Relaxed structures: NaCd2GaSe3S

In NaCd2GaSe3S, every Ga atom was replaced by Al, Sc or In. Each began in the structure of NaCd2GaSe3S, and the atoms and the lattice relaxed within its symmetry.

NaCd2GaSe3S (Cm), relaxed in r2SCAN+rVV10:
{"group": "Cm", "cell": {"a": 8.934, "b": 8.823, "c": 6.91, "beta": 129.26}, "sites": [["Cd", "4b", 0.4957, 0.2452, 0.4927], ["Ga", "2a", 0.4944, 0, 0.0019], ["Na", "2a", 0.0241, 0, 0.0234], ["S", "2a", 0.4036, 0, 0.244], ["Se", "2a", 0.3378, 0.5, 0.2332], ["Se", "4b", 0.3743, 0.2267, 0.756]]}

NaCd2AlSe3S (Cm), relaxed in PBEsol:
{"group": "Cm", "cell": {"a": 8.862, "b": 8.762, "c": 6.913, "beta": 128.69}, "sites": [["Al", "2a", 0.4946, 0, 0.0033], ["Cd", "4b", 0.4951, 0.2458, 0.4927], ["Na", "2a", 0.0253, 0, 0.0213], ["S", "2a", 0.4064, 0, 0.2465], ["Se", "2a", 0.3371, 0.5, 0.2314], ["Se", "4b", 0.3732, 0.2258, 0.756]]}

NaCd2AlSe3S (Cm), relaxed in r2SCAN+rVV10:
{"group": "Cm", "cell": {"a": 8.918, "b": 8.816, "c": 6.888, "beta": 129.28}, "sites": [["Al", "2a", 0.4945, 0, 0.0032], ["Cd", "4b", 0.4958, 0.2456, 0.4928], ["Na", "2a", 0.0238, 0, 0.0224], ["S", "2a", 0.404, 0, 0.2423], ["Se", "2a", 0.3358, 0.5, 0.2305], ["Se", "4b", 0.3751, 0.2255, 0.758]]}

NaCd2ScSe3S (Cm), relaxed in PBEsol:
{"group": "Cm", "cell": {"a": 8.772, "b": 8.659, "c": 7.276, "beta": 126.09}, "sites": [["Cd", "4b", 0.4949, 0.2454, 0.4943], ["Na", "2a", 0.0229, 0, 0.0148], ["S", "2a", 0.4019, 0, 0.2587], ["Sc", "2a", 0.496, 0, 0.0052], ["Se", "2a", 0.3557, 0.5, 0.2454], ["Se", "4b", 0.3668, 0.2348, 0.7436]]}

NaCd2ScSe3S (Cm), relaxed in r2SCAN+rVV10:
{"group": "Cm", "cell": {"a": 8.803, "b": 8.695, "c": 7.289, "beta": 126.29}, "sites": [["Cd", "4b", 0.4953, 0.2454, 0.4945], ["Na", "2a", 0.0217, 0, 0.0149], ["S", "2a", 0.3991, 0, 0.256], ["Sc", "2a", 0.4958, 0, 0.0047], ["Se", "2a", 0.3561, 0.5, 0.2443], ["Se", "4b", 0.3684, 0.2363, 0.7456]]}

NaCd2InSe3S (Cm), relaxed in r2SCAN+rVV10:
{"group": "Cm", "cell": {"a": 8.888, "b": 8.773, "c": 7.244, "beta": 127.01}, "sites": [["Cd", "4b", 0.4947, 0.2448, 0.4939], ["In", "2a", 0.4951, 0, 0.0007], ["Na", "2a", 0.0237, 0, 0.0194], ["S", "2a", 0.3982, 0, 0.2574], ["Se", "2a", 0.3585, 0.5, 0.247], ["Se", "4b", 0.3676, 0.2403, 0.7438]]}

NaCd2InSe3S (Cm), held on the lattice of NaCd2GaSe3S, relaxed in r2SCAN:
{"group": "Cm", "cell": {"a": 8.92, "b": 8.834, "c": 6.982, "beta": 128.71}, "sites": [["Cd", "4b", 0.4933, 0.2458, 0.4926], ["In", "2a", 0.4948, 0, 0.9993], ["Na", "2a", 0.0268, 0, 0.0228], ["S", "2a", 0.398, 0, 0.2588], ["Se", "2a", 0.3588, 0.5, 0.2428], ["Se", "4b", 0.3675, 0.2425, 0.7456]]}

NaCd2InSe3S (Cm), held on the lattice of NaCd2GaSe3S, relaxed in PBEsol:
{"group": "Cm", "cell": {"a": 8.869, "b": 8.762, "c": 6.941, "beta": 128.58}, "sites": [["Cd", "4b", 0.4906, 0.2472, 0.4923], ["In", "2a", 0.4948, 0, 0.998], ["Na", "2a", 0.0332, 0, 0.0256], ["S", "2a", 0.4037, 0, 0.2651], ["Se", "2a", 0.3592, 0.5, 0.2391], ["Se", "4b", 0.364, 0.2438, 0.7438]]}

NaCd2InSe3S (Cm), held on the lattice of NaCd2GaSe3S, relaxed in r2SCAN+rVV10:
{"group": "Cm", "cell": {"a": 8.935, "b": 8.822, "c": 6.91, "beta": 129.26}, "sites": [["Cd", "4b", 0.4927, 0.2464, 0.4925], ["In", "2a", 0.4944, 0, 0.9981], ["Na", "2a", 0.0296, 0, 0.0268], ["S", "2a", 0.3984, 0, 0.2592], ["Se", "2a", 0.3582, 0.5, 0.2396], ["Se", "4b", 0.367, 0.244, 0.7456]]}
